Crystal record: CsKPtH2 (R3m)

CsKPtH2 was modelled from CsRbPtH2 (R3m) by replacing Rb by K.

How was it computed?
VASP relaxed the cell in HSE06, with PBE PAW potentials (H, K_sv, Cs_sv, Pt), a 520 eV cutoff, Gaussian smearing of 0.02 eV, 25% exact exchange screened at 0.2 1/Å, and energies, forces and stresses corrected to twice the k-points along each axis by r2SCAN's change. A copy was also relaxed with r2SCAN (VASP) and the machine-learned potential SevenNet-l3i5.

Computing times, on virtual CPUs of a shared Intel Xeon server
Method | k-points | One run
HSE06 (VASP) | 5×5×5 | not given
r2SCAN (VASP) | 6×6×6 | not given
MS2 (GPAW) | 6×6×6 | 4.5 min on 2 CPUs
TM (VASP) | 6×6×6 | not given
RS-DDH (VASP) | 3×3×3 | not given
HSE06+BSE (VASP) | 6×6×6 | not given
SevenNet-l3i5 | n/a | under 1 s on 1 CPU
One run is the wall time to compute the 5-atom cell from scratch, at fixed geometry with those k-points, plus any analysis of its bands, orbitals and charges, which differs between methods. One run of RS-DDH (VASP) leaves out the run for its permittivity. Semilocal runs correct the energies, forces and stresses of HSE06 (VASP) for a coarse k-mesh, and a single run's time leaves them out. The time of a method with +BSE in its name includes its semilocal bands and screening, but not the run whose gap it borrows.

Spin-orbit coupling is left out of the properties listed below, though the crystal holds Pt.

Where are the atoms?
{"space_group": "R3m (No. 160, hexagonal axes)", "abc_angstrom": [5.336, 5.336, 17.908], "angles": [90, 90, 120], "sites": [["H", "3a", 0, 0, 0.6501], ["H", "3a", 0, 0, 0.8358], ["K", "3a", 0, 0, 0.4909], ["Cs", "3a", 0, 0, 0.9997], ["Pt", "3a", 0, 0, 0.744]]}

What does the calculation predict?
Band gap (eV): HSE06 gives 3.17, r2SCAN gives 2.57
Formation energy (eV/atom): HSE06 gives −0.370, r2SCAN gives −0.370, SevenNet-l3i5 gives −0.311
Volume per atom (Å³): HSE06 gives 29.43, r2SCAN gives 28.96, SevenNet-l3i5 gives 30.34
Bulk modulus (GPa): SevenNet-l3i5 gives 14
Harmonic-mean electron mass (m_e): r2SCAN gives 0.713

LDA in the program GPAW disagrees on the volume per atom, giving 25.92 Å³. The hybrid RS-DDH in the program VASP disagrees on the band gap, giving 4.15 eV. Excitons were added by the Bethe-Salpeter equation (HSE06+BSE, in VASP), on r2SCAN bands moved rigidly to the gap of HSE06. In tests, such excitons' binding energies lay 10 to 90% above those of published calculations. The ions are held still. In a polar crystal their screening weakens the real binding, at times severalfold if it is well under 1 eV. HSE06's gap is often 1 to 3 eV too narrow in a wide-gap crystal, and about 1 eV in a thin film, which puts the excitons too low by as much, and an index up to 15% too high. In HSE06+BSE, the lowest direct exciton's binding energy is 1.49 eV and the lowest bright exciton's energy is 1.86 eV. The binding energy counts from the smallest direct gap, and that exciton is dark or weak.

What is known of its stability?
At 0 K, PBEsol in the program Quantum ESPRESSO finds no imaginary vibration at the zone centre.